Relaxed structures: Sr2RuCuZn6

Biaxial strain was applied to Sr2RuCuZn6 in the (001) plane. Positive strain is tensile. Indices refer to the conventional cell of the ordered crystal (C2/m). On the hexagonal axes of the simpler crystal in which Cu and Zn aren't told apart, (001) is of the type {0001}. The atoms and the rest of the lattice relaxed, so that the only stress is the imposed one.

Sr2RuCuZn6 (C2/m), relaxed in BEEF-vdW (VASP):
{"group": "C2/m", "cell": {"a": 11.318, "b": 6.554, "c": 7.041, "beta": 122.25}, "sites": [["Cu", "2d", 0, 0.5, 0.5], ["Ru", "2a", 0, 0, 0], ["Sr", "4i", 0.2127, 0.5, 0.1391], ["Zn", "4i", 0.2497, 0, 0.3113], ["Zn", "8j", 0.0306, 0.2186, 0.3117]]}

Sr2RuCuZn6 (C2/m), +1% biaxial strain in the (001) plane, relaxed in r2SCAN (our DFT code):
{"group": "C2/m", "cell": {"a": 11.232, "b": 6.507, "c": 6.78, "beta": 123.39}, "sites": [["Cu", "2d", 0, 0.5, 0.5], ["Ru", "2a", 0, 0, 0], ["Sr", "4i", 0.2112, 0.5, 0.1341], ["Zn", "4i", 0.2486, 0.5, 0.6775], ["Zn", "8j", 0.0352, 0.2157, 0.3226]]}

Sr2RuCuZn6 (C2/m), +1% biaxial strain in the (001) plane, relaxed in PBEsol (our DFT code):
{"group": "C2/m", "cell": {"a": 11.128, "b": 6.454, "c": 6.736, "beta": 123.22}, "sites": [["Cu", "2d", 0, 0.5, 0.5], ["Ru", "2a", 0, 0, 0], ["Sr", "4i", 0.2085, 0.5, 0.1264], ["Zn", "4i", 0.2484, 0.5, 0.671], ["Zn", "8j", 0.0382, 0.2125, 0.3293]]}

Sr2RuCuZn6 (C2/m), +1% biaxial strain in the (001) plane, relaxed in BEEF-vdW (VASP):
{"group": "C2/m", "cell": {"a": 11.424, "b": 6.622, "c": 6.992, "beta": 122.82}, "sites": [["Cu", "2d", 0, 0.5, 0.5], ["Ru", "2a", 0, 0, 0], ["Sr", "4i", 0.2133, 0.5, 0.1408], ["Zn", "4i", 0.2498, 0.5, 0.6883], ["Zn", "8j", 0.0305, 0.2193, 0.312]]}

Sr2RuCuZn6 (C2/m), +1% biaxial strain in the (001) plane, relaxed in HSE06 (our DFT code):
{"group": "C2/m", "cell": {"a": 11.38, "b": 6.574, "c": 6.881, "beta": 123.42}, "sites": [["Cu", "2d", 0, 0.5, 0.5], ["Ru", "2a", 0, 0, 0], ["Sr", "4i", 0.2151, 0.5, 0.145], ["Zn", "4i", 0.2498, 0.5, 0.691], ["Zn", "8j", 0.0296, 0.2213, 0.3088]]}

Sr2RuCuZn6 (C2/m), +2% biaxial strain in the (001) plane, relaxed in r2SCAN (our DFT code):
{"group": "C2/m", "cell": {"a": 11.344, "b": 6.571, "c": 6.745, "beta": 123.98}, "sites": [["Cu", "2d", 0, 0.5, 0.5], ["Ru", "2a", 0, 0, 0], ["Sr", "4i", 0.2122, 0.5, 0.1369], ["Zn", "4i", 0.2481, 0.5, 0.6785], ["Zn", "8j", 0.0345, 0.2173, 0.3214]]}

Sr2RuCuZn6 (C2/m), +2% biaxial strain in the (001) plane, relaxed in PBEsol (our DFT code):
{"group": "C2/m", "cell": {"a": 11.238, "b": 6.518, "c": 6.702, "beta": 123.82}, "sites": [["Cu", "2d", 0, 0.5, 0.5], ["Ru", "2a", 0, 0, 0], ["Sr", "4i", 0.2089, 0.5, 0.1273], ["Zn", "4i", 0.2479, 0.5, 0.6708], ["Zn", "8j", 0.038, 0.2134, 0.3292]]}

Sr2RuCuZn6 (C2/m), +2% biaxial strain in the (001) plane, relaxed in BEEF-vdW (VASP):
{"group": "C2/m", "cell": {"a": 11.537, "b": 6.687, "c": 6.954, "beta": 123.4}, "sites": [["Cu", "2d", 0, 0.5, 0.5], ["Ru", "2a", 0, 0, 0], ["Sr", "4i", 0.215, 0.5, 0.1457], ["Zn", "4i", 0.2494, 0.5, 0.6904], ["Zn", "8j", 0.0287, 0.2214, 0.3091]]}

Sr2RuCuZn6 (C2/m), +2% biaxial strain in the (001) plane, relaxed in HSE06 (our DFT code):
{"group": "C2/m", "cell": {"a": 11.492, "b": 6.64, "c": 6.841, "beta": 124.03}, "sites": [["Cu", "2d", 0, 0.5, 0.5], ["Ru", "2a", 0, 0, 0], ["Sr", "4i", 0.2167, 0.5, 0.1488], ["Zn", "4i", 0.2494, 0.5, 0.6919], ["Zn", "8j", 0.0288, 0.2227, 0.3076]]}

Sr2RuCuZn6 (C2/m), +3% biaxial strain in the (001) plane, relaxed in r2SCAN (our DFT code):
{"group": "C2/m", "cell": {"a": 11.455, "b": 6.636, "c": 6.71, "beta": 124.57}, "sites": [["Cu", "2d", 0, 0.5, 0.5], ["Ru", "2a", 0, 0, 0], ["Sr", "4i", 0.2138, 0.5, 0.141], ["Zn", "4i", 0.2475, 0.5, 0.6804], ["Zn", "8j", 0.0334, 0.2194, 0.3193]]}

Sr2RuCuZn6 (C2/m), +3% biaxial strain in the (001) plane, relaxed in PBEsol (our DFT code):
{"group": "C2/m", "cell": {"a": 11.349, "b": 6.582, "c": 6.669, "beta": 124.41}, "sites": [["Cu", "2d", 0, 0.5, 0.5], ["Ru", "2a", 0, 0, 0], ["Sr", "4i", 0.2097, 0.5, 0.1293], ["Zn", "4i", 0.2473, 0.5, 0.6714], ["Zn", "8j", 0.0375, 0.2148, 0.3285]]}

Sr2RuCuZn6 (C2/m), +3% biaxial strain in the (001) plane, relaxed in BEEF-vdW (VASP):
{"group": "C2/m", "cell": {"a": 11.651, "b": 6.753, "c": 6.913, "beta": 124.01}, "sites": [["Cu", "2d", 0, 0.5, 0.5], ["Ru", "2a", 0, 0, 0], ["Sr", "4i", 0.2159, 0.5, 0.1478], ["Zn", "4i", 0.2488, 0.5, 0.6907], ["Zn", "8j", 0.0289, 0.2224, 0.3093]]}

Sr2RuCuZn6 (C2/m), +3% biaxial strain in the (001) plane, relaxed in HSE06 (our DFT code):
{"group": "C2/m", "cell": {"a": 11.605, "b": 6.705, "c": 6.803, "beta": 124.64}, "sites": [["Cu", "2d", 0, 0.5, 0.5], ["Ru", "2a", 0, 0, 0], ["Sr", "4i", 0.2186, 0.5, 0.1538], ["Zn", "4i", 0.2489, 0.5, 0.6938], ["Zn", "8j", 0.0277, 0.2245, 0.3055]]}

Sr2RuCuZn6 (C2/m), +3% biaxial strain in the (001) plane, other dimensions held, relaxed in r2SCAN (our DFT code):
{"group": "C2/m", "cell": {"a": 11.455, "b": 6.636, "c": 6.878, "beta": 123.57}, "sites": [["Cu", "2d", 0, 0.5, 0.5], ["Ru", "2a", 0, 0, 0], ["Sr", "4i", 0.2142, 0.5, 0.143], ["Zn", "4i", 0.2492, 0.5, 0.6869], ["Zn", "8j", 0.031, 0.2198, 0.3132]]}

Sr2RuCuZn6 (C2/m), +3% biaxial strain in the (001) plane, other dimensions held, relaxed in PBEsol (our DFT code):
{"group": "C2/m", "cell": {"a": 11.349, "b": 6.582, "c": 6.832, "beta": 123.4}, "sites": [["Cu", "2d", 0, 0.5, 0.5], ["Ru", "2a", 0, 0, 0], ["Sr", "4i", 0.2107, 0.5, 0.1335], ["Zn", "4i", 0.2491, 0.5, 0.6792], ["Zn", "8j", 0.0344, 0.2154, 0.3214]]}

Sr2RuCuZn6 (C2/m), +3% biaxial strain in the (001) plane, other dimensions held, relaxed in BEEF-vdW (VASP):
{"group": "C2/m", "cell": {"a": 11.651, "b": 6.753, "c": 7.099, "beta": 122.98}, "sites": [["Cu", "2d", 0, 0.5, 0.5], ["Ru", "2a", 0, 0, 0], ["Sr", "4i", 0.216, 0.5, 0.1487], ["Zn", "4i", 0.2495, 0, 0.3031], ["Zn", "8j", 0.0266, 0.2228, 0.3032]]}

Sr2RuCuZn6 (C2/m), +3% biaxial strain in the (001) plane, other dimensions held, relaxed in HSE06 (our DFT code):
{"group": "C2/m", "cell": {"a": 11.605, "b": 6.705, "c": 6.987, "beta": 123.59}, "sites": [["Cu", "2d", 0, 0.5, 0.5], ["Ru", "2a", 0, 0, 0], ["Sr", "4i", 0.2177, 0.5, 0.1524], ["Zn", "4i", 0.2493, 0, 0.3012], ["Zn", "8j", 0.026, 0.224, 0.3008]]}
